Relaxed structures: Nd2Co2Al

In Nd2Co2Al at 5 GPa, every Co atom was replaced by Ni, Ru or Rh. Each began in the structure of Nd2Co2Al, and the atoms and the lattice relaxed at 5 GPa within its symmetry.

Nd2Ru2Al (Immm), at 5 GPa, spin-polarized, relaxed in PBEsol (VASP):
{"group": "Immm", "cell": {"a": 4.065, "b": 5.745, "c": 8.065}, "sites": [["Al", "2b", 0, 0.5, 0.5], ["Nd", "4i", 0, 0, 0.3008], ["Ru", "4g", 0, 0.2584, 0]]}

Nd2Rh2Al (Immm), at 5 GPa, spin-polarized, relaxed in PBEsol (VASP):
{"group": "Immm", "cell": {"a": 4.138, "b": 5.651, "c": 8.275}, "sites": [["Al", "2b", 0, 0.5, 0.5], ["Nd", "4i", 0, 0, 0.3024], ["Rh", "4g", 0, 0.2547, 0]]}
